Crystal record: Ba4Ca4Zn3Cd (Cm)

Ba4Ca4Zn3Cd was derived from BaCaZn (Cmcm) by replacing 25% of the Zn by Cd in an ordered pattern.

r2SCAN: meta-GGA DFT (VASP), gave the structure
PBEsol: plane-wave DFT (VASP), relaxed for itself
PET-OMAD-S: machine-learned potential, relaxed for itself

Computing times, on virtual CPUs of a shared Intel Xeon server
Method | k-points | One run
r2SCAN (VASP) | 5×5×3 | not given
r2SCAN (GPAW) | 5×5×3 | 19 min on 8 CPUs
PBEsol (VASP) | 5×5×3 | not given
PET-OMAD-S | n/a | under 1 s on 1 CPU
One run is the wall time to compute the 12-atom cell from scratch, at fixed geometry with those k-points, plus any analysis of its bands, orbitals and charges, which differs between methods.

The density of states is a broadened average over interpolated bands, and can be 20% or more from the value at the Fermi level itself.

The crystal is monoclinic (Cm). Its primitive cell in fractional coordinates:
a, b, c = 6.393, 6.393, 11.977 Å; α, β, γ = 82.62°, 97.38°, 88.01°
Ca 0.0914 0.6586 0.8696
Ca 0.5939 0.1561 0.8708
Ca 0.4068 0.8432 0.127
Ca 0.9068 0.3432 0.127
Cd 0.8926 0.8574 0.0692
Zn 0.3886 0.3614 0.0548
Zn 0.6011 0.6323 0.9371
Zn 0.1177 0.1489 0.9371
Ba 0.9669 0.7831 0.3684
Ba 0.463 0.287 0.3518
Ba 0.5346 0.7132 0.6435
Ba 0.0368 0.2154 0.6435

Property | Method and value
Formation energy (eV/atom) | r2SCAN gives −0.158, PBEsol gives −0.140, PET-OMAD-S gives −0.141
Volume per atom (Å³) | r2SCAN gives 40.07, PBEsol gives 37.26, PET-OMAD-S gives 37.01
Bulk modulus (GPa) | PET-OMAD-S gives 14
Density of states within 0.4 eV of E_F (states/eV per atom) | r2SCAN gives 0.93, PBEsol gives 1.03

It has no band gap in r2SCAN.

At 0 K, PET-OMAD-S finds no imaginary vibration in a supercell of 48 atoms. Its r2SCAN energy of mixing from BaCaZn and BaCaCd in the Cmcm structure is +4 meV/atom.